Crystal record: SrAg4Au (P-6m2)

SrAg4Au was built from EuAg5 (P6/mmm) by replacing Eu by Sr, then replacing 20% of the Ag by Au in an ordered pattern.

PBE: plane-wave DFT (VASP), gave the structure
PET-OMAD-S: machine-learned potential, relaxed for itself

Computing times, on virtual CPUs of a shared server
Method | k-points | One run
PBE (VASP) | 8×8×8 | 2.1 min on 1 CPU
PET-OMAD-S | n/a | under 1 s on 1 CPU
One run is the wall time to compute the 6-atom cell from scratch, at fixed geometry with those k-points, plus any analysis of its bands, orbitals and charges, which differs between methods.

The density of states is a broadened average over interpolated bands, and can be 20% or more from the value at the Fermi level itself.

Method | Formation energy (eV/atom) | Volume per atom (Å³) | Bulk modulus (GPa) | Density of states within 0.4 eV of E_F (states/eV per atom)
PBE | −0.281 | 22.17 | n/a | 0.37
PET-OMAD-S | −0.247 | 20.73 | 79 | n/a

It has no band gap in PBE.

At 0 K, PET-OMAD-S finds no imaginary vibration in a supercell of 48 atoms. Its PBE energy of mixing from SrAg5 and SrAu5 in the P6/mmm structure is −31 meV/atom.

The crystal is hexagonal (P-6m2). Its primitive cell in POSCAR format:
SrAg4Au
1.0
-2.858 -4.9502 0
5.716 0 0
0 0 4.7005
Au Ag Sr
1 4 1
Direct
0.3333 0.6667 0
0.6667 0.3333 0
0.5004 0.0007 0.5
0.5004 0.4996 0.5
0.9993 0.4996 0.5
0 0 0